Relaxed structures: GeSiCSn

In GeSiCSn, every Ge atom was replaced by Hf or Pb. Each began in the structure of GeSiCSn, and the atoms and the lattice relaxed within its symmetry.

HfSiCSn (Pmm2), held on the lattice of GeSiCSn, relaxed in PBE (GPAW):
{"group": "Pmm2", "cell": {"a": 3.271, "b": 4.007, "c": 5.636}, "sites": [["C", "1c", 0.5, 0, 0.7682], ["Hf", "1b", 0, 0.5, 0.202], ["Si", "1a", 0, 0, 0.9248], ["Sn", "1d", 0.5, 0.5, 0.6051]]}
